Relaxed structures: Ge

Films of Ge with (0001) faces were cut to different thicknesses. Hydrogen caps every broken bond. The in-plane lattice was held at the bulk's, and all atoms relaxed.

The (0001) surface of Ge (P63/mmc), 13.4 Å film, hydrogen-capped, relaxed in PBE (Quantum ESPRESSO):
10
Lattice="4.0651 0 0 -2.0325 3.5205 0 0 0 26.9568" pbc="T T F"
H 2.033 1.173 6.571
Ge 2.033 1.173 8.13
Ge 0 0 8.917
Ge 0 0 11.393
Ge 0 2.347 12.226
Ge 0 2.347 14.731
Ge 0 0 15.564
Ge 0 0 18.04
Ge 2.033 1.173 18.827
H 2.033 1.173 20.386
